Relaxed structures: CuInTe2

Biaxial strain was applied to CuInTe2 in the (110) plane. Positive strain is tensile. The atoms and the rest of the lattice relaxed, so that the only stress is the imposed one.

CuInTe2 (I-42d), -0.5% biaxial strain in the (110) plane, relaxed in HSE06 (our DFT code):
{"group": "Fdd2", "cell": {"a": 8.795, "b": 8.872, "c": 12.467}, "sites": [["Cu", "8a", 0, 0, 0.2497], ["In", "8a", 0, 0, 0.7495], ["Te", "16b", 0.0141, 0.264, 0.6254]]}

CuInTe2 (I-42d), -0.5% biaxial strain in the (110) plane, relaxed in PBEsol (our DFT code):
{"group": "Fdd2", "cell": {"a": 8.695, "b": 8.775, "c": 12.325}, "sites": [["Cu", "8a", 0, 0, 0.2503], ["In", "8a", 0, 0, 0.7506], ["Te", "16b", 0.0185, 0.2314, 0.3746]]}

CuInTe2 (I-42d), -0.5% biaxial strain in the (110) plane, relaxed in r2SCAN (our DFT code):
{"group": "Fdd2", "cell": {"a": 8.77, "b": 8.849, "c": 12.424}, "sites": [["Cu", "8a", 0, 0, 0.2503], ["In", "8a", 0, 0, 0.7506], ["Te", "16b", 0.0168, 0.2331, 0.3746]]}

CuInTe2 (I-42d), -0.5% biaxial strain in the (110) plane, relaxed in PBEsol+D3 (GPAW):
{"group": "Fdd2", "cell": {"a": 8.585, "b": 8.667, "c": 12.212}, "sites": [["Cu", "8a", 0, 0, 0.2497], ["In", "8a", 0, 0, 0.7493], ["Te", "16b", 0.0179, 0.268, 0.6255]]}

CuInTe2 (I-42d), -1% biaxial strain in the (110) plane, relaxed in HSE06 (our DFT code):
{"group": "Fdd2", "cell": {"a": 8.75, "b": 8.906, "c": 12.404}, "sites": [["Cu", "8a", 0, 0, 0.2507], ["In", "8a", 0, 0, 0.751], ["Te", "16b", 0.0142, 0.2359, 0.3742]]}

CuInTe2 (I-42d), -1% biaxial strain in the (110) plane, relaxed in PBEsol (our DFT code):
{"group": "Fdd2", "cell": {"a": 8.651, "b": 8.812, "c": 12.263}, "sites": [["Cu", "8a", 0, 0, 0.2507], ["In", "8a", 0, 0, 0.7511], ["Te", "16b", 0.0185, 0.2314, 0.3741]]}

CuInTe2 (I-42d), -1% biaxial strain in the (110) plane, relaxed in r2SCAN (our DFT code):
{"group": "Fdd2", "cell": {"a": 8.726, "b": 8.883, "c": 12.362}, "sites": [["Cu", "8a", 0, 0, 0.2494], ["In", "8a", 0, 0, 0.7488], ["Te", "16b", 0.0168, 0.267, 0.6259]]}

CuInTe2 (I-42d), -1% biaxial strain in the (110) plane, relaxed in PBEsol+D3 (GPAW):
{"group": "Fdd2", "cell": {"a": 8.542, "b": 8.707, "c": 12.15}, "sites": [["Cu", "8a", 0, 0, 0.2493], ["In", "8a", 0, 0, 0.7486], ["Te", "16b", 0.0178, 0.2681, 0.626]]}

CuInTe2 (I-42d), -1.5% biaxial strain in the (110) plane, relaxed in HSE06 (our DFT code):
{"group": "Fdd2", "cell": {"a": 8.706, "b": 8.941, "c": 12.342}, "sites": [["Cu", "8a", 0, 0, 0.2489], ["In", "8a", 0, 0, 0.7485], ["Te", "16b", 0.0143, 0.2641, 0.6263]]}

CuInTe2 (I-42d), -1.5% biaxial strain in the (110) plane, relaxed in PBEsol (our DFT code):
{"group": "Fdd2", "cell": {"a": 8.608, "b": 8.85, "c": 12.201}, "sites": [["Cu", "8a", 0, 0, 0.251], ["In", "8a", 0, 0, 0.7518], ["Te", "16b", 0.0184, 0.2314, 0.3736]]}

CuInTe2 (I-42d), -1.5% biaxial strain in the (110) plane, relaxed in r2SCAN (our DFT code):
{"group": "Fdd2", "cell": {"a": 8.682, "b": 8.92, "c": 12.299}, "sites": [["Cu", "8a", 0, 0, 0.2509], ["In", "8a", 0, 0, 0.7518], ["Te", "16b", 0.0168, 0.2329, 0.3737]]}

CuInTe2 (I-42d), -1.5% biaxial strain in the (110) plane, relaxed in PBEsol+D3 (GPAW):
{"group": "Fdd2", "cell": {"a": 8.499, "b": 8.749, "c": 12.089}, "sites": [["Cu", "8a", 0, 0, 0.2489], ["In", "8a", 0, 0, 0.7479], ["Te", "16b", 0.0178, 0.2681, 0.6266]]}

CuInTe2 (I-42d), -1.5% biaxial strain in the (110) plane, relaxed in BEEF-vdW (VASP):
{"group": "Fdd2", "cell": {"a": 8.846, "b": 9.084, "c": 12.569}, "sites": [["Cu", "8a", 0, 0, 0.2509], ["In", "8a", 0, 0, 0.7515], ["Te", "16b", 0.0166, 0.2333, 0.3738]]}

CuInTe2 (I-42d), -1.5% biaxial strain in the (110) plane, other dimensions held, relaxed in HSE06 (our DFT code):
{"group": "Fdd2", "cell": {"a": 8.706, "b": 8.839, "c": 12.342}, "sites": [["Cu", "8a", 0, 0, 0.2494], ["In", "8a", 0, 0, 0.7491], ["Te", "16b", 0.0146, 0.2645, 0.6257]]}

CuInTe2 (I-42d), -1.5% biaxial strain in the (110) plane, other dimensions held, relaxed in PBEsol (our DFT code):
{"group": "Fdd2", "cell": {"a": 8.608, "b": 8.739, "c": 12.201}, "sites": [["Cu", "8a", 0, 0, 0.2506], ["In", "8a", 0, 0, 0.751], ["Te", "16b", 0.0186, 0.2312, 0.3742]]}

CuInTe2 (I-42d), -1.5% biaxial strain in the (110) plane, other dimensions held, relaxed in r2SCAN (our DFT code):
{"group": "Fdd2", "cell": {"a": 8.682, "b": 8.814, "c": 12.299}, "sites": [["Cu", "8a", 0, 0, 0.2505], ["In", "8a", 0, 0, 0.751], ["Te", "16b", 0.0171, 0.2328, 0.3742]]}

CuInTe2 (I-42d), -1.5% biaxial strain in the (110) plane, other dimensions held, relaxed in PBEsol+D3 (GPAW):
{"group": "Fdd2", "cell": {"a": 8.499, "b": 8.629, "c": 12.089}, "sites": [["Cu", "8a", 0, 0, 0.2494], ["In", "8a", 0, 0, 0.7489], ["Te", "16b", 0.0181, 0.2683, 0.6258]]}
